Relaxed structures: TaNbP2

The amount of Si in TaNbP2 was varied, by putting it in place of one P atom (site 3 of 6) in cells of 24 and 12 atoms. In each cell the atoms and the lattice relaxed.

Si substituting for P (site 3 of 6) in TaNbP2 (Imm2), 8.33% Si, relaxed in PBE (VASP):
24
Lattice="3.3383 -3.3581 0 -3.3384 -3.3582 0 -1.6692 -1.6791 -17.1381" pbc="T T T"
P -1.669 -5.037 -16.196
P -1.669 -1.679 -16.195
Ta -1.671 -6.716 -14.293
Ta -1.667 -3.358 -14.293
P -3.338 -5.037 -13.331
P 0 -5.037 -13.331
Ta -1.669 -5.037 -11.435
Ta -1.669 -1.679 -11.435
Si -3.338 -3.358 -10.455
P 0 -3.358 -10.481
Nb 0 -5.014 -8.543
Nb 0 -1.702 -8.543
P -1.687 -3.358 -7.627
P 1.687 -3.358 -7.627
Ta -3.338 -3.358 -5.716
Ta 0 -3.358 -5.718
P -1.669 -5.037 -4.772
P -1.669 -1.679 -4.771
Nb -1.668 -3.358 -2.864
Nb 1.668 -3.358 -2.864
P 0 -5.038 -1.919
P 0 -1.678 -1.919
Nb -1.669 -1.679 -0.001
Nb 1.669 -1.679 -0.002

Si substituting for P (site 3 of 6) in TaNbP2 (Imm2), 8.33% Si, relaxed in PBEsol (SIESTA):
24
Lattice="3.3142 -3.3371 0 -3.3141 -3.3371 0 -1.6571 -1.6685 -16.9477" pbc="T T T"
Nb -3.314 -3.337 -16.944
Nb 0 -3.337 -16.945
P -1.657 -5.006 -16.011
P -1.657 -1.669 -16.011
Ta -1.659 -6.674 -14.133
Ta -1.655 -3.337 -14.133
P -3.314 -5.005 -13.185
P 0 -5.006 -13.185
Ta -1.657 -5.006 -11.308
Ta -1.657 -1.669 -11.308
P 0 -3.337 -10.371
Si -3.314 -3.337 -10.344
Nb 0 -4.982 -8.447
Nb 0 -1.693 -8.447
P -1.676 -3.337 -7.542
P 1.676 -3.337 -7.542
Ta -3.314 -3.337 -5.651
Ta 0 -3.337 -5.653
P -1.657 -5.006 -4.723
P -1.657 -1.669 -4.723
Nb -1.657 -3.337 -2.832
Nb 1.657 -3.337 -2.832
P 0 -5.006 -1.898
P 0 -1.668 -1.898

Si substituting for P (site 3 of 6) in TaNbP2 (Imm2), 16.7% Si, relaxed in PBE (VASP):
12
Lattice="0 3.37 0 3.3358 0 0 1.6679 -1.685 -17.1925" pbc="T T T"
P 1.668 1.685 -16.259
Ta 1.668 0 -14.365
P 3.336 1.685 -13.392
Ta 1.668 1.685 -11.516
Si 3.336 0 -10.483
Nb 3.336 1.685 -8.523
P 1.668 0 -7.632
Ta 3.336 0 -5.717
P 1.668 1.685 -4.774
Nb 1.668 0 -2.872
P 3.336 1.685 -1.928
Nb 1.668 1.685 -0.011

Si substituting for P (site 3 of 6) in TaNbP2 (Imm2), 16.7% Si, relaxed in PBEsol (SIESTA):
12
Lattice="0 3.3457 0 3.3137 0 0 1.6569 -1.6728 -17.0091" pbc="T T T"
P 1.657 1.673 -16.082
Ta 1.657 0 -14.208
P 3.314 1.673 -13.249
Ta 1.657 1.673 -11.392
Si 3.314 0 -10.378
Nb 3.314 1.673 -8.43
P 1.657 0 -7.551
Ta 3.314 0 -5.655
P 1.657 1.673 -4.729
Nb 1.657 0 -2.84
P 3.314 1.673 -1.909
Nb 1.657 1.673 -0.008
